Relaxed structures: GaAl2P3

One point defect at a time was put into GaAl2P3: Al vacancy (site 3 of 3); Ga vacancy. The perfect cell has 24 atoms. Its lattice was held, and the atoms relaxed.

A neutral Al vacancy (site 3 of 3) in GaAl2P3 (C222), 24-atom cell, relaxed in PBEsol (VASP):
23
Lattice="5.4619 0 5.4607 -5.4619 0 5.4607 2.731 -8.192 0" pbc="T T T"
Al 0 0 0.004
P 1.388 -6.793 1.362
P 1.343 -1.399 1.362
Al 0.002 -8.124 2.727
Al 2.729 -0.068 2.727
Al 2.76 -5.462 2.756
Al -0.029 -2.73 2.756
P 4.127 -6.864 4.084
P -1.375 -6.803 4.109
P 1.365 -4.096 4.115
P 4.106 -1.389 4.109
P -1.396 -1.328 4.084
Ga 5.447 -5.483 5.445
Ga -2.716 -2.709 5.445
Ga 0.019 -5.481 5.484
Ga 2.712 -2.711 5.484
P 1.342 -6.889 6.82
P -1.352 -4.075 6.822
P 4.083 -4.117 6.822
P 1.389 -1.303 6.82
Al 2.702 -5.501 8.165
Al 0.029 -2.691 8.165
P 1.365 -4.096 9.548

A neutral Ga vacancy in GaAl2P3 (C222), 24-atom cell, relaxed in PBEsol (VASP):
23
Lattice="5.4619 0 5.4607 -5.4619 0 5.4607 2.731 -8.192 0" pbc="T T T"
P 1.351 -6.857 1.364
P 1.4 -1.325 1.361
Al 2.705 -5.463 2.742
Al 0.003 -2.632 2.731
P -1.374 -6.835 4.084
P 4.101 -6.817 4.111
P 1.305 -4.076 4.054
P 4.101 -1.42 4.082
P -1.384 -1.334 4.118
Ga 0.003 -5.446 5.442
Al 5.44 -0.04 5.44
Ga 5.454 -5.44 5.485
Ga -2.728 -2.732 5.468
Al 0.026 -0.019 5.491
P 1.381 -6.793 6.823
P -1.385 -4.125 6.818
P 4.147 -4.042 6.849
P 1.364 -1.445 6.813
Al 0.037 -8.184 8.216
Al 2.757 -5.417 8.178
Al -0.002 -2.788 8.186
Al 2.694 -0.043 8.165
P 1.375 -4.107 9.577
